Relaxed structures: CdSiP2

In CdSiP2, one Cd atom in 10 was replaced by Fe, Mo or Pb. All runs used one cell of 40 atoms, in which the atoms and the lattice relaxed.

CdSiP2 (I-42d), relaxed in SOGGA11 (VASP):
{"group": "I-42d", "cell": {"a": 5.81, "c": 10.079}, "sites": [["Cd", "4a", 0, 0, 0], ["P", "8d", 0.1963, 0.25, 0.625], ["Si", "4b", 0, 0, 0.5]]}

CdSiP2 (I-42d), relaxed in optB88-vdW (SIESTA):
{"group": "I-42d", "cell": {"a": 5.732, "c": 10.63}, "sites": [["Cd", "4a", 0, 0, 0], ["P", "8d", 0.2076, 0.25, 0.625], ["Si", "4b", 0, 0, 0.5]]}

Fe substituting for Cd in CdSiP2 (I-42d), 1 in 10, spin-polarized, relaxed in HSE06 (our DFT code):
{"group": "I-4", "cell": {"a": 12.681, "c": 10.469}, "sites": [["Cd", "2c", 0, 0.5, 0.25], ["Cd", "8g", 0.0991, 0.3006, 0.0003], ["Cd", "8g", 0.0995, 0.8023, 0.746], ["Fe", "2b", 0, 0, 0.5], ["P", "8g", 0.0307, 0.6407, 0.6244], ["P", "8g", 0.0376, 0.1625, 0.3834], ["P", "8g", 0.0589, 0.1318, 0.8749], ["P", "8g", 0.0696, 0.6597, 0.1268], ["P", "8g", 0.2329, 0.242, 0.6266], ["Si", "2a", 0, 0, 0], ["Si", "2d", 0, 0.5, 0.75], ["Si", "8g", 0.0999, 0.8014, 0.2518], ["Si", "8g", 0.101, 0.2989, 0.5001]]}

Fe substituting for Cd in CdSiP2 (I-42d), 1 in 10, spin-polarized, relaxed in PBEsol (our DFT code):
{"group": "I-4", "cell": {"a": 12.527, "c": 10.5}, "sites": [["Cd", "2c", 0, 0.5, 0.25], ["Cd", "8g", 0.0981, 0.3015, 0.001], ["Cd", "8g", 0.0994, 0.8032, 0.7447], ["Fe", "2b", 0, 0, 0.5], ["P", "8g", 0.0318, 0.6417, 0.624], ["P", "8g", 0.0365, 0.1555, 0.3875], ["P", "8g", 0.0577, 0.134, 0.8755], ["P", "8g", 0.0694, 0.6589, 0.1276], ["P", "8g", 0.2352, 0.2426, 0.6274], ["Si", "2a", 0, 0, 0], ["Si", "2d", 0, 0.5, 0.75], ["Si", "8g", 0.0995, 0.8027, 0.2523], ["Si", "8g", 0.1013, 0.297, 0.4999]]}

Fe substituting for Cd in CdSiP2 (I-42d), 1 in 10, spin-polarized, relaxed in r2SCAN (our DFT code):
{"group": "I-4", "cell": {"a": 12.662, "c": 10.473}, "sites": [["Cd", "2c", 0, 0.5, 0.25], ["Cd", "8g", 0.0986, 0.3009, 0.0007], ["Cd", "8g", 0.0995, 0.8025, 0.7455], ["Fe", "2b", 0, 0, 0.5], ["P", "8g", 0.0308, 0.6408, 0.6241], ["P", "8g", 0.037, 0.1599, 0.3852], ["P", "8g", 0.0585, 0.1323, 0.8752], ["P", "8g", 0.07, 0.6596, 0.1274], ["P", "8g", 0.2333, 0.2421, 0.6268], ["Si", "2a", 0, 0, 0], ["Si", "2d", 0, 0.5, 0.75], ["Si", "8g", 0.0999, 0.8021, 0.2522], ["Si", "8g", 0.1011, 0.2982, 0.5]]}

Fe substituting for Cd in CdSiP2 (I-42d), 1 in 10, spin-polarized, relaxed in SOGGA11 (VASP):
{"group": "I-4", "cell": {"a": 12.848, "c": 10.16}, "sites": [["Cd", "2b", 0, 0, 0.5], ["Cd", "8g", 0.0977, 0.8021, 0.7496], ["Cd", "8g", 0.0993, 0.3045, 0.0062], ["Fe", "2c", 0, 0.5, 0.25], ["P", "8g", 0.0271, 0.14, 0.1254], ["P", "8g", 0.0335, 0.6606, 0.3606], ["P", "8g", 0.0602, 0.6298, 0.8741], ["P", "8g", 0.0738, 0.1608, 0.6214], ["P", "8g", 0.2314, 0.7411, 0.1226], ["Si", "2a", 0, 0, 0], ["Si", "2d", 0, 0.5, 0.75], ["Si", "8g", 0.0999, 0.3024, 0.4971], ["Si", "8g", 0.1016, 0.7973, 0.2501]]}

Fe substituting for Cd in CdSiP2 (I-42d), 1 in 10, spin-polarized, relaxed in r2SCAN+rVV10 (our DFT code):
{"group": "I-4", "cell": {"a": 12.626, "c": 10.437}, "sites": [["Cd", "2c", 0, 0.5, 0.25], ["Cd", "8g", 0.0986, 0.301, 0.0006], ["Cd", "8g", 0.0995, 0.8027, 0.7453], ["Fe", "2b", 0, 0, 0.5], ["P", "8g", 0.0309, 0.6409, 0.6241], ["P", "8g", 0.037, 0.1596, 0.3855], ["P", "8g", 0.0584, 0.1325, 0.8752], ["P", "8g", 0.0698, 0.6596, 0.1274], ["P", "8g", 0.2336, 0.2422, 0.6269], ["Si", "2a", 0, 0, 0], ["Si", "2d", 0, 0.5, 0.75], ["Si", "8g", 0.0998, 0.8021, 0.2522], ["Si", "8g", 0.1012, 0.2982, 0.5]]}

Fe substituting for Cd in CdSiP2 (I-42d), 1 in 10, spin-polarized, relaxed in HISS (our DFT code):
{"group": "I-4", "cell": {"a": 12.626, "c": 10.433}, "sites": [["Cd", "2c", 0, 0.5, 0.25], ["Cd", "8g", 0.0993, 0.3004, 0.0002], ["Cd", "8g", 0.0996, 0.802, 0.7465], ["Fe", "2b", 0, 0, 0.5], ["P", "8g", 0.0308, 0.6406, 0.6245], ["P", "8g", 0.038, 0.1635, 0.3824], ["P", "8g", 0.059, 0.1317, 0.8748], ["P", "8g", 0.0694, 0.6597, 0.1265], ["P", "8g", 0.2326, 0.2418, 0.6264], ["Si", "2a", 0, 0, 0], ["Si", "2d", 0, 0.5, 0.75], ["Si", "8g", 0.0999, 0.8011, 0.2517], ["Si", "8g", 0.1009, 0.2992, 0.5001]]}

Fe substituting for Cd in CdSiP2 (I-42d), 1 in 10, spin-polarized, relaxed in optB88-vdW (SIESTA):
{"group": "I-4", "cell": {"a": 12.728, "c": 10.629}, "sites": [["Cd", "2c", 0, 0.5, 0.25], ["Cd", "8g", 0.0982, 0.3012, 0.0009], ["Cd", "8g", 0.0996, 0.8027, 0.7452], ["Fe", "2b", 0, 0, 0.5], ["P", "8g", 0.032, 0.6416, 0.624], ["P", "8g", 0.0369, 0.1558, 0.3868], ["P", "8g", 0.0575, 0.134, 0.8754], ["P", "8g", 0.0691, 0.6589, 0.1277], ["P", "8g", 0.235, 0.2425, 0.627], ["Si", "2a", 0, 0, 0], ["Si", "2d", 0, 0.5, 0.75], ["Si", "8g", 0.0996, 0.8027, 0.2523], ["Si", "8g", 0.1011, 0.2973, 0.4997]]}

Mo substituting for Cd in CdSiP2 (I-42d), 1 in 10, relaxed in HSE06 (our DFT code):
{"group": "I-4", "cell": {"a": 12.609, "c": 10.583}, "sites": [["Cd", "2c", 0, 0.5, 0.25], ["Cd", "8g", 0.0981, 0.8031, 0.7464], ["Cd", "8g", 0.0982, 0.3025, 0.0019], ["Mo", "2b", 0, 0, 0.5], ["P", "8g", 0.0308, 0.6413, 0.625], ["P", "8g", 0.0348, 0.1574, 0.3841], ["P", "8g", 0.0592, 0.1331, 0.8775], ["P", "8g", 0.0721, 0.6578, 0.1259], ["P", "8g", 0.234, 0.2417, 0.6284], ["Si", "2a", 0, 0, 0], ["Si", "2d", 0, 0.5, 0.75], ["Si", "8g", 0.1008, 0.801, 0.2486], ["Si", "8g", 0.101, 0.2963, 0.5022]]}

Mo substituting for Cd in CdSiP2 (I-42d), 1 in 10, relaxed in PBEsol (our DFT code):
{"group": "I-4", "cell": {"a": 12.496, "c": 10.612}, "sites": [["Cd", "2c", 0, 0.5, 0.25], ["Cd", "8g", 0.0976, 0.8039, 0.7457], ["Cd", "8g", 0.0983, 0.3028, 0.0024], ["Mo", "2b", 0, 0, 0.5], ["P", "8g", 0.0325, 0.642, 0.6252], ["P", "8g", 0.0349, 0.1555, 0.3851], ["P", "8g", 0.0585, 0.1348, 0.8779], ["P", "8g", 0.0709, 0.6567, 0.1254], ["P", "8g", 0.2361, 0.2425, 0.6296], ["Si", "2a", 0, 0, 0], ["Si", "2d", 0, 0.5, 0.75], ["Si", "8g", 0.1006, 0.8008, 0.2477], ["Si", "8g", 0.1013, 0.2962, 0.5035]]}

Mo substituting for Cd in CdSiP2 (I-42d), 1 in 10, relaxed in r2SCAN (our DFT code):
{"group": "I-4", "cell": {"a": 12.603, "c": 10.599}, "sites": [["Cd", "2c", 0, 0.5, 0.25], ["Cd", "8g", 0.0981, 0.3027, 0.0022], ["Cd", "8g", 0.0981, 0.803, 0.7468], ["Mo", "2b", 0, 0, 0.5], ["P", "8g", 0.0311, 0.6414, 0.6251], ["P", "8g", 0.035, 0.1565, 0.3842], ["P", "8g", 0.0591, 0.1334, 0.8779], ["P", "8g", 0.0722, 0.6576, 0.1258], ["P", "8g", 0.2343, 0.2416, 0.6286], ["Si", "2a", 0, 0, 0], ["Si", "2d", 0, 0.5, 0.75], ["Si", "8g", 0.1008, 0.8011, 0.2481], ["Si", "8g", 0.1009, 0.2962, 0.5027]]}

Mo substituting for Cd in CdSiP2 (I-42d), 1 in 10, relaxed in SOGGA11 (VASP):
{"group": "I-4", "cell": {"a": 12.721, "c": 10.397}, "sites": [["Cd", "2c", 0, 0.5, 0.25], ["Cd", "8g", 0.0964, 0.3049, 0.0025], ["Cd", "8g", 0.0987, 0.805, 0.7463], ["Mo", "2b", 0, 0, 0.5], ["P", "8g", 0.0274, 0.6411, 0.6263], ["P", "8g", 0.0311, 0.1569, 0.3872], ["P", "8g", 0.0606, 0.1315, 0.8795], ["P", "8g", 0.0771, 0.658, 0.1267], ["P", "8g", 0.2326, 0.2396, 0.6289], ["Si", "2a", 0, 0, 0], ["Si", "2d", 0, 0.5, 0.75], ["Si", "8g", 0.1007, 0.8016, 0.2475], ["Si", "8g", 0.1011, 0.294, 0.5031]]}

Mo substituting for Cd in CdSiP2 (I-42d), 1 in 10, relaxed in r2SCAN+rVV10 (our DFT code):
{"group": "I-4", "cell": {"a": 12.568, "c": 10.564}, "sites": [["Cd", "2c", 0, 0.5, 0.25], ["Cd", "8g", 0.0981, 0.3027, 0.0021], ["Cd", "8g", 0.0982, 0.8033, 0.7466], ["Mo", "2b", 0, 0, 0.5], ["P", "8g", 0.0313, 0.6415, 0.6252], ["P", "8g", 0.035, 0.1567, 0.3843], ["P", "8g", 0.059, 0.1336, 0.8778], ["P", "8g", 0.072, 0.6574, 0.1257], ["P", "8g", 0.2346, 0.2417, 0.6287], ["Si", "2a", 0, 0, 0], ["Si", "2d", 0, 0.5, 0.75], ["Si", "8g", 0.1008, 0.8009, 0.248], ["Si", "8g", 0.101, 0.2963, 0.5028]]}

Mo substituting for Cd in CdSiP2 (I-42d), 1 in 10, relaxed in HISS (our DFT code):
{"group": "I-4", "cell": {"a": 12.567, "c": 10.525}, "sites": [["Cd", "2c", 0, 0.5, 0.25], ["Cd", "8g", 0.0985, 0.8028, 0.7468], ["Cd", "8g", 0.0986, 0.3019, 0.0013], ["Mo", "2b", 0, 0, 0.5], ["P", "8g", 0.0308, 0.6412, 0.625], ["P", "8g", 0.0355, 0.1594, 0.3829], ["P", "8g", 0.0593, 0.1326, 0.8769], ["P", "8g", 0.0713, 0.6581, 0.1257], ["P", "8g", 0.2336, 0.2417, 0.6279], ["Si", "2a", 0, 0, 0], ["Si", "2d", 0, 0.5, 0.75], ["Si", "8g", 0.1007, 0.8007, 0.2489], ["Si", "8g", 0.1008, 0.2971, 0.5018]]}

Mo substituting for Cd in CdSiP2 (I-42d), 1 in 10, relaxed in optB88-vdW (SIESTA):
{"group": "I-4", "cell": {"a": 12.695, "c": 10.742}, "sites": [["Cd", "2c", 0, 0.5, 0.25], ["Cd", "8g", 0.0976, 0.8035, 0.7457], ["Cd", "8g", 0.0982, 0.3024, 0.0024], ["Mo", "2b", 0, 0, 0.5], ["P", "8g", 0.0327, 0.6419, 0.625], ["P", "8g", 0.0354, 0.1552, 0.3848], ["P", "8g", 0.0584, 0.1348, 0.8777], ["P", "8g", 0.0707, 0.6568, 0.1257], ["P", "8g", 0.2359, 0.2427, 0.6293], ["Si", "2a", 0, 0, 0], ["Si", "2d", 0, 0.5, 0.75], ["Si", "8g", 0.1007, 0.801, 0.2482], ["Si", "8g", 0.1011, 0.2964, 0.5031]]}

Pb substituting for Cd in CdSiP2 (I-42d), 1 in 10, relaxed in HSE06 (our DFT code):
{"group": "I-4", "cell": {"a": 12.868, "c": 10.42}, "sites": [["Cd", "2b", 0, 0, 0.5], ["Cd", "8g", 0.0995, 0.2982, 0.9976], ["Cd", "8g", 0.1028, 0.7972, 0.7504], ["P", "8g", 0.0329, 0.1399, 0.1244], ["P", "8g", 0.045, 0.6821, 0.3857], ["P", "8g", 0.0602, 0.6297, 0.8765], ["P", "8g", 0.065, 0.1597, 0.6282], ["P", "8g", 0.2291, 0.7408, 0.1255], ["Pb", "2c", 0, 0.5, 0.25], ["Si", "2a", 0, 0, 0], ["Si", "2d", 0, 0.5, 0.75], ["Si", "8g", 0.0991, 0.8045, 0.2492], ["Si", "8g", 0.0999, 0.2972, 0.5018]]}

Pb substituting for Cd in CdSiP2 (I-42d), 1 in 10, relaxed in PBEsol (our DFT code):
{"group": "I-4", "cell": {"a": 12.757, "c": 10.433}, "sites": [["Cd", "2c", 0, 0.5, 0.25], ["Cd", "8g", 0.0991, 0.7981, 0.7526], ["Cd", "8g", 0.1031, 0.2968, 0.9999], ["P", "8g", 0.035, 0.6405, 0.6255], ["P", "8g", 0.0461, 0.1814, 0.3635], ["P", "8g", 0.0595, 0.1313, 0.8737], ["P", "8g", 0.0632, 0.6589, 0.1219], ["P", "8g", 0.2303, 0.2418, 0.6245], ["Pb", "2b", 0, 0, 0.5], ["Si", "2a", 0, 0, 0], ["Si", "2d", 0, 0.5, 0.75], ["Si", "8g", 0.0987, 0.3049, 0.5009], ["Si", "8g", 0.1002, 0.7971, 0.2481]]}

Pb substituting for Cd in CdSiP2 (I-42d), 1 in 10, relaxed in r2SCAN (our DFT code):
{"group": "I-4", "cell": {"a": 12.874, "c": 10.413}, "sites": [["Cd", "2b", 0, 0, 0.5], ["Cd", "8g", 0.0994, 0.2981, 0.9974], ["Cd", "8g", 0.1029, 0.7972, 0.7505], ["P", "8g", 0.0331, 0.14, 0.1244], ["P", "8g", 0.0452, 0.682, 0.386], ["P", "8g", 0.0602, 0.6298, 0.8764], ["P", "8g", 0.0649, 0.1596, 0.6283], ["P", "8g", 0.2293, 0.7408, 0.1256], ["Pb", "2c", 0, 0.5, 0.25], ["Si", "2a", 0, 0, 0], ["Si", "2d", 0, 0.5, 0.75], ["Si", "8g", 0.0991, 0.8045, 0.2492], ["Si", "8g", 0.0998, 0.2972, 0.5018]]}

Pb substituting for Cd in CdSiP2 (I-42d), 1 in 10, relaxed in SOGGA11 (VASP) (doubtful: it relaxed to a cell whose proportions differ from the given one's by over 8%):
{"group": "I-4", "cell": {"a": 13.272, "c": 9.735}, "sites": [["Cd", "2b", 0, 0, 0.5], ["Cd", "8g", 0.0991, 0.2977, 0.9994], ["Cd", "8g", 0.1033, 0.796, 0.7504], ["P", "8g", 0.0302, 0.1377, 0.1257], ["P", "8g", 0.0438, 0.6832, 0.3849], ["P", "8g", 0.0611, 0.6263, 0.8783], ["P", "8g", 0.0673, 0.162, 0.6287], ["P", "8g", 0.2261, 0.7399, 0.1244], ["Pb", "2c", 0, 0.5, 0.25], ["Si", "2a", 0, 0, 0], ["Si", "2d", 0, 0.5, 0.75], ["Si", "8g", 0.0996, 0.8049, 0.2491], ["Si", "8g", 0.0996, 0.2977, 0.5007]]}

Pb substituting for Cd in CdSiP2 (I-42d), 1 in 10, relaxed in r2SCAN+rVV10 (our DFT code):
{"group": "I-4", "cell": {"a": 12.842, "c": 10.365}, "sites": [["Cd", "2b", 0, 0, 0.5], ["Cd", "8g", 0.0993, 0.2982, 0.9975], ["Cd", "8g", 0.103, 0.797, 0.7505], ["P", "8g", 0.0334, 0.14, 0.1245], ["P", "8g", 0.0454, 0.682, 0.386], ["P", "8g", 0.0601, 0.63, 0.8765], ["P", "8g", 0.0645, 0.1595, 0.6283], ["P", "8g", 0.2294, 0.741, 0.1255], ["Pb", "2c", 0, 0.5, 0.25], ["Si", "2a", 0, 0, 0], ["Si", "2d", 0, 0.5, 0.75], ["Si", "8g", 0.099, 0.8046, 0.2491], ["Si", "8g", 0.0999, 0.2972, 0.5018]]}

Pb substituting for Cd in CdSiP2 (I-42d), 1 in 10, relaxed in HISS (our DFT code):
{"group": "I-4", "cell": {"a": 12.801, "c": 10.389}, "sites": [["Cd", "2b", 0, 0, 0.5], ["Cd", "8g", 0.0996, 0.2984, 0.9978], ["Cd", "8g", 0.1028, 0.7973, 0.7506], ["P", "8g", 0.0328, 0.1399, 0.1244], ["P", "8g", 0.0449, 0.6822, 0.3854], ["P", "8g", 0.0602, 0.6296, 0.8766], ["P", "8g", 0.065, 0.1597, 0.6282], ["P", "8g", 0.2292, 0.7408, 0.1256], ["Pb", "2c", 0, 0.5, 0.25], ["Si", "2a", 0, 0, 0], ["Si", "2d", 0, 0.5, 0.75], ["Si", "8g", 0.0992, 0.8046, 0.2492], ["Si", "8g", 0.0999, 0.2972, 0.5017]]}

Pb substituting for Cd in CdSiP2 (I-42d), 1 in 10, relaxed in optB88-vdW (SIESTA):
{"group": "I-4", "cell": {"a": 12.963, "c": 10.564}, "sites": [["Cd", "2b", 0, 0, 0.5], ["Cd", "8g", 0.099, 0.2979, 0.9974], ["Cd", "8g", 0.1031, 0.7967, 0.7503], ["P", "8g", 0.0351, 0.1406, 0.1246], ["P", "8g", 0.0461, 0.6814, 0.3868], ["P", "8g", 0.0596, 0.6313, 0.8764], ["P", "8g", 0.0631, 0.1587, 0.6285], ["P", "8g", 0.2304, 0.7418, 0.1256], ["Pb", "2c", 0, 0.5, 0.25], ["Si", "2a", 0, 0, 0], ["Si", "2d", 0, 0.5, 0.75], ["Si", "8g", 0.0987, 0.8048, 0.2493], ["Si", "8g", 0.1, 0.2968, 0.502]]}
